Computed properties of ScHf3C2Se2 (P3m1)

ScHf3C2Se2 was derived from ScHf3C2S2 (P3m1) by replacing S by Se.

We optimised the atoms and lattice with plane-wave r2SCAN in VASP, keeping the symmetry. For comparison we relaxed it with PBEsol (VASP), the machine-learned potential MACE-MPA-0 and mBEEF (VASP).

Computing times, on virtual CPUs of a shared Intel Xeon server
Method | k-points | One run
r2SCAN (VASP) | 13×13×3 | not given
r2SCAN (GPAW) | 13×13×3 | 4.4 min on 8 CPUs
PBEsol (VASP) | 13×13×3 | not given
mBEEF (VASP) | 13×13×3 | not given
MACE-MPA-0 | n/a | under 1 s on 1 CPU
One run is the wall time to compute the 8-atom cell from scratch, at fixed geometry with those k-points, plus any analysis of its bands, orbitals and charges, which differs between methods.

The formation energy's elemental references include diamond-cubic C. mBEEF is a meta-GGA that was fitted to molecules, solids and adsorption together. The density of states is a broadened average over interpolated bands, and can be 20% or more from the value at the Fermi level itself.

data_ScHf3C2Se2
_symmetry_space_group_name_H-M 'P3m1'
_symmetry_Int_Tables_number 156
_cell_length_a 3.44
_cell_length_b 3.44
_cell_length_c 12.416
_cell_angle_alpha 90
_cell_angle_beta 90
_cell_angle_gamma 120
loop_
_atom_site_label
_atom_site_fract_x
_atom_site_fract_y
_atom_site_fract_z
C1 0.6667 0.3333 0.3981
C2 0.6667 0.3333 0.8939
Se1 0 0 0.6475
Se2 0.3333 0.6667 0.1514
Sc1 0 0 0.9958
Hf1 0 0 0.3029
Hf2 0.3333 0.6667 0.4925
Hf3 0.3333 0.6667 0.8035

Property | r2SCAN | PBEsol | MACE-MPA-0 | mBEEF
Formation energy (eV/atom) | −1.383 | −1.276 | −1.216 | −1.241
Volume per atom (Å³) | 15.91 | 15.51 | 16.03 | 15.70
Bulk modulus (GPa) | n/a | n/a | 157 | n/a
Density of states at E_F (states/eV per atom) | 0.30 | 0.30 | n/a | 0.31

It has no band gap in r2SCAN, and the states at the Fermi level are mainly Hf d and Sc d.

At 0 K, MACE-MPA-0 finds no imaginary vibration in a supercell of 32 atoms.